Relaxed structures: Ag3AsS4

In Ag3AsS4, one As atom in 5 was replaced by P or Sn. All runs used one cell of 40 atoms, in which the atoms and the lattice relaxed.

Ag3AsS4 (I-42m), relaxed in optPBE-vdW (VASP):
{"group": "I-42m", "cell": {"a": 5.8, "c": 11.271}, "sites": [["Ag", "2a", 0, 0, 0], ["Ag", "4d", 0, 0.5, 0.25], ["As", "2b", 0, 0, 0.5], ["S", "8i", 0.2238, 0.2238, 0.3843]]}

P substituting for As in Ag3AsS4 (I-42m), 1 in 5, relaxed in r2SCAN (our DFT code):
{"group": "I-4", "cell": {"a": 12.777, "c": 11.041}, "sites": [["Ag", "2a", 0, 0, 0], ["Ag", "2c", 0, 0.5, 0.25], ["Ag", "2d", 0, 0.5, 0.75], ["Ag", "8g", 0.0999, 0.1985, 0.7434], ["Ag", "8g", 0.1007, 0.1965, 0.2533], ["Ag", "8g", 0.1018, 0.7022, 0.5007], ["As", "8g", 0.0981, 0.7006, 0.0013], ["P", "2b", 0, 0, 0.5], ["S", "8g", 0.0351, 0.3427, 0.1173], ["S", "8g", 0.0408, 0.8738, 0.3928], ["S", "8g", 0.0536, 0.833, 0.8844], ["S", "8g", 0.0664, 0.3565, 0.6124], ["S", "8g", 0.2311, 0.7463, 0.1168]]}

P substituting for As in Ag3AsS4 (I-42m), 1 in 5, relaxed in PBEsol (our DFT code):
{"group": "I-4", "cell": {"a": 12.554, "c": 10.99}, "sites": [["Ag", "2a", 0, 0, 0], ["Ag", "2c", 0, 0.5, 0.25], ["Ag", "2d", 0, 0.5, 0.75], ["Ag", "8g", 0.0994, 0.1981, 0.7441], ["Ag", "8g", 0.1002, 0.1974, 0.2536], ["Ag", "8g", 0.1017, 0.7022, 0.5014], ["As", "8g", 0.0981, 0.7005, 0.0009], ["P", "2b", 0, 0, 0.5], ["S", "8g", 0.0386, 0.344, 0.1187], ["S", "8g", 0.0419, 0.871, 0.3915], ["S", "8g", 0.0531, 0.8367, 0.8823], ["S", "8g", 0.0632, 0.3551, 0.615], ["S", "8g", 0.2341, 0.7474, 0.1188]]}

P substituting for As in Ag3AsS4 (I-42m), 1 in 5, relaxed in optPBE-vdW (VASP):
{"group": "I-4", "cell": {"a": 12.941, "c": 11.208}, "sites": [["Ag", "2a", 0, 0, 0], ["Ag", "2c", 0, 0.5, 0.25], ["Ag", "2d", 0, 0.5, 0.75], ["Ag", "8g", 0.0992, 0.1985, 0.7431], ["Ag", "8g", 0.1009, 0.1966, 0.2538], ["Ag", "8g", 0.1021, 0.7018, 0.5013], ["As", "8g", 0.0981, 0.7007, 0.0013], ["P", "2b", 0, 0, 0.5], ["S", "8g", 0.0362, 0.3428, 0.1183], ["S", "8g", 0.0408, 0.8738, 0.3931], ["S", "8g", 0.0534, 0.8343, 0.8836], ["S", "8g", 0.0653, 0.3561, 0.6132], ["S", "8g", 0.2319, 0.747, 0.1179]]}

P substituting for As in Ag3AsS4 (I-42m), 1 in 5, relaxed in r2SCAN+D3(BJ)-ATM (our DFT code):
{"group": "I-4", "cell": {"a": 12.715, "c": 10.991}, "sites": [["Ag", "2a", 0, 0, 0], ["Ag", "2c", 0, 0.5, 0.25], ["Ag", "2d", 0, 0.5, 0.75], ["Ag", "8g", 0.1, 0.1984, 0.7434], ["Ag", "8g", 0.1003, 0.1966, 0.2532], ["Ag", "8g", 0.1018, 0.7024, 0.5008], ["As", "8g", 0.098, 0.7005, 0.0012], ["P", "2b", 0, 0, 0.5], ["S", "8g", 0.0357, 0.3429, 0.1173], ["S", "8g", 0.0409, 0.8734, 0.3926], ["S", "8g", 0.0534, 0.8334, 0.8841], ["S", "8g", 0.0659, 0.3563, 0.6127], ["S", "8g", 0.2314, 0.7462, 0.1171]]}

P substituting for As in Ag3AsS4 (I-42m), 1 in 5, relaxed in HSE06 (our DFT code):
{"group": "I-4", "cell": {"a": 12.858, "c": 11.088}, "sites": [["Ag", "2a", 0, 0, 0], ["Ag", "2c", 0, 0.5, 0.25], ["Ag", "2d", 0, 0.5, 0.75], ["Ag", "8g", 0.0996, 0.1981, 0.7448], ["Ag", "8g", 0.0998, 0.1976, 0.2534], ["Ag", "8g", 0.1011, 0.7018, 0.5011], ["As", "8g", 0.0987, 0.7007, 0.0009], ["P", "2b", 0, 0, 0.5], ["S", "8g", 0.0329, 0.3424, 0.1156], ["S", "8g", 0.0408, 0.8753, 0.3934], ["S", "8g", 0.055, 0.8317, 0.8855], ["S", "8g", 0.0685, 0.3567, 0.6122], ["S", "8g", 0.2299, 0.7454, 0.1155]]}

Sn substituting for As in Ag3AsS4 (I-42m), 1 in 5, relaxed in r2SCAN (our DFT code):
{"group": "I-4", "cell": {"a": 12.817, "c": 11.181}, "sites": [["Ag", "2a", 0, 0, 0], ["Ag", "2c", 0, 0.5, 0.25], ["Ag", "2d", 0, 0.5, 0.75], ["Ag", "8g", 0.0973, 0.6988, 0.4973], ["Ag", "8g", 0.1009, 0.2012, 0.7554], ["Ag", "8g", 0.1021, 0.2041, 0.2459], ["As", "8g", 0.1022, 0.6991, 0.9983], ["S", "8g", 0.031, 0.347, 0.1113], ["S", "8g", 0.0477, 0.8553, 0.3734], ["S", "8g", 0.0571, 0.8328, 0.885], ["S", "8g", 0.0663, 0.3544, 0.6181], ["S", "8g", 0.2362, 0.7429, 0.1115], ["Sn", "2b", 0, 0, 0.5]]}

Sn substituting for As in Ag3AsS4 (I-42m), 1 in 5, relaxed in PBEsol (our DFT code):
{"group": "I-4", "cell": {"a": 12.605, "c": 11.114}, "sites": [["Ag", "2a", 0, 0, 0], ["Ag", "2c", 0, 0.5, 0.25], ["Ag", "2d", 0, 0.5, 0.75], ["Ag", "8g", 0.0974, 0.6987, 0.4987], ["Ag", "8g", 0.1002, 0.2018, 0.756], ["Ag", "8g", 0.1017, 0.204, 0.2454], ["As", "8g", 0.1025, 0.6993, 0.9987], ["S", "8g", 0.0343, 0.3482, 0.1135], ["S", "8g", 0.049, 0.8529, 0.3717], ["S", "8g", 0.0561, 0.8364, 0.8832], ["S", "8g", 0.0631, 0.3533, 0.6199], ["S", "8g", 0.2401, 0.7438, 0.1144], ["Sn", "2b", 0, 0, 0.5]]}

Sn substituting for As in Ag3AsS4 (I-42m), 1 in 5, relaxed in optPBE-vdW (VASP):
{"group": "I-4", "cell": {"a": 12.983, "c": 11.347}, "sites": [["Ag", "2a", 0, 0, 0], ["Ag", "2c", 0, 0.5, 0.25], ["Ag", "2d", 0, 0.5, 0.75], ["Ag", "8g", 0.0972, 0.6994, 0.4977], ["Ag", "8g", 0.1005, 0.2006, 0.7547], ["Ag", "8g", 0.1022, 0.2038, 0.2462], ["As", "8g", 0.1019, 0.6992, 0.9985], ["S", "8g", 0.0325, 0.3473, 0.1122], ["S", "8g", 0.0476, 0.8549, 0.3733], ["S", "8g", 0.0566, 0.8341, 0.8841], ["S", "8g", 0.0654, 0.3541, 0.6188], ["S", "8g", 0.2371, 0.7436, 0.1127], ["Sn", "2b", 0, 0, 0.5]]}

Sn substituting for As in Ag3AsS4 (I-42m), 1 in 5, relaxed in r2SCAN+D3(BJ)-ATM (our DFT code):
{"group": "I-4", "cell": {"a": 12.755, "c": 11.131}, "sites": [["Ag", "2a", 0, 0, 0], ["Ag", "2c", 0, 0.5, 0.25], ["Ag", "2d", 0, 0.5, 0.75], ["Ag", "8g", 0.0971, 0.6987, 0.4977], ["Ag", "8g", 0.1007, 0.2011, 0.7557], ["Ag", "8g", 0.1025, 0.2046, 0.2457], ["As", "8g", 0.1023, 0.6991, 0.9982], ["S", "8g", 0.0312, 0.3472, 0.1114], ["S", "8g", 0.0477, 0.855, 0.373], ["S", "8g", 0.0571, 0.8334, 0.8848], ["S", "8g", 0.066, 0.3541, 0.6186], ["S", "8g", 0.2369, 0.7431, 0.1117], ["Sn", "2b", 0, 0, 0.5]]}

Sn substituting for As in Ag3AsS4 (I-42m), 1 in 5, relaxed in HSE06 (our DFT code):
{"group": "I-4", "cell": {"a": 12.902, "c": 11.215}, "sites": [["Ag", "2a", 0, 0, 0], ["Ag", "2c", 0, 0.5, 0.25], ["Ag", "2d", 0, 0.5, 0.75], ["Ag", "8g", 0.0976, 0.6993, 0.4962], ["Ag", "8g", 0.1011, 0.2033, 0.2464], ["Ag", "8g", 0.1021, 0.2007, 0.7544], ["As", "8g", 0.1017, 0.699, 0.998], ["S", "8g", 0.0296, 0.3462, 0.1104], ["S", "8g", 0.0472, 0.8566, 0.3748], ["S", "8g", 0.0571, 0.8307, 0.8857], ["S", "8g", 0.0679, 0.3551, 0.6167], ["S", "8g", 0.234, 0.742, 0.1102], ["Sn", "2b", 0, 0, 0.5]]}
